Relaxed structures: Ba2Cu2CoO2S2

Hydrostatic pressure was applied to Ba2Cu2CoO2S2. The atoms and the lattice relaxed at each pressure.

Ba2Cu2CoO2S2 (I4/mmm), at 3 GPa, spin-polarized, relaxed in PBEsol:
{"group": "I4/mmm", "cell": {"a": 3.827, "c": 19.464}, "sites": [["Ba", "4e", 0, 0, 0.4024], ["Co", "2a", 0, 0, 0], ["Cu", "4d", 0, 0.5, 0.25], ["O", "4c", 0, 0.5, 0], ["S", "4e", 0, 0, 0.1804]]}

Ba2Cu2CoO2S2 (I4/mmm), at 6 GPa, spin-polarized, relaxed in PBEsol:
{"group": "I4/mmm", "cell": {"a": 3.795, "c": 19.228}, "sites": [["Ba", "4e", 0, 0, 0.4019], ["Co", "2a", 0, 0, 0], ["Cu", "4d", 0, 0.5, 0.25], ["O", "4c", 0, 0.5, 0], ["S", "4e", 0, 0, 0.1797]]}

Ba2Cu2CoO2S2 (I4/mmm), at 9 GPa, spin-polarized, relaxed in PBEsol:
{"group": "I4/mmm", "cell": {"a": 3.768, "c": 19.022}, "sites": [["Ba", "4e", 0, 0, 0.4015], ["Co", "2a", 0, 0, 0], ["Cu", "4d", 0, 0.5, 0.25], ["O", "4c", 0, 0.5, 0], ["S", "4e", 0, 0, 0.1791]]}

Ba2Cu2CoO2S2 (I4/mmm), at 12 GPa, spin-polarized, relaxed in PBEsol:
{"group": "I4/mmm", "cell": {"a": 3.747, "c": 18.81}, "sites": [["Ba", "4e", 0, 0, 0.4011], ["Co", "2a", 0, 0, 0], ["Cu", "4d", 0, 0.5, 0.25], ["O", "4c", 0, 0.5, 0], ["S", "4e", 0, 0, 0.1787]]}

Ba2Cu2CoO2S2 (I4/mmm), at 12 GPa, spin-polarized, relaxed in r2SCAN:
{"group": "I4/mmm", "cell": {"a": 3.834, "c": 18.729}, "sites": [["Ba", "4e", 0, 0, 0.4016], ["Co", "2a", 0, 0, 0], ["Cu", "4d", 0, 0.5, 0.25], ["O", "4c", 0, 0.5, 0], ["S", "4e", 0, 0, 0.1792]]}
